Relaxed structures: CdSiSe2

In CdSiSe2, every Se atom was replaced by S or Te. Each began in the structure of CdSiSe2, and the atoms and the lattice relaxed within its symmetry.

CdSiSe2 (P-6m2), relaxed in rev-vdW-DF2 (Quantum ESPRESSO):
{"group": "P-6m2", "cell": {"a": 4.33, "c": 12.51}, "sites": [["Cd", "2g", 0, 0, 0.1085], ["Se", "2h", "1/3", "2/3", 0.3691], ["Se", "2i", "2/3", "1/3", 0.1993], ["Si", "2i", "2/3", "1/3", 0.3958]]}

CdSiS2 (P-6m2), relaxed in rev-vdW-DF2 (Quantum ESPRESSO):
{"group": "P-6m2", "cell": {"a": 4.094, "c": 12.154}, "sites": [["Cd", "2g", 0, 0, 0.1108], ["S", "2h", "1/3", "2/3", 0.3741], ["S", "2i", "2/3", "1/3", 0.2073], ["Si", "2i", "2/3", "1/3", 0.3924]]}

CdSiTe2 (P-6m2), relaxed in rev-vdW-DF2 (Quantum ESPRESSO):
{"group": "P-6m2", "cell": {"a": 4.709, "c": 13.105}, "sites": [["Cd", "2g", 0, 0, 0.1044], ["Si", "2i", "2/3", "1/3", 0.3991], ["Te", "2h", "1/3", "2/3", 0.3697], ["Te", "2i", "2/3", "1/3", 0.1889]]}

CdSiTe2 (P-6m2), held on the lattice of CdSiSe2, relaxed in rev-vdW-DF2 (Quantum ESPRESSO):
{"group": "P-6m2", "cell": {"a": 4.33, "c": 12.512}, "sites": [["Cd", "2g", 0, 0, 0.1026], ["Si", "2i", "2/3", "1/3", 0.4064], ["Te", "2h", "1/3", "2/3", 0.3591], ["Te", "2i", "2/3", "1/3", 0.1839]]}
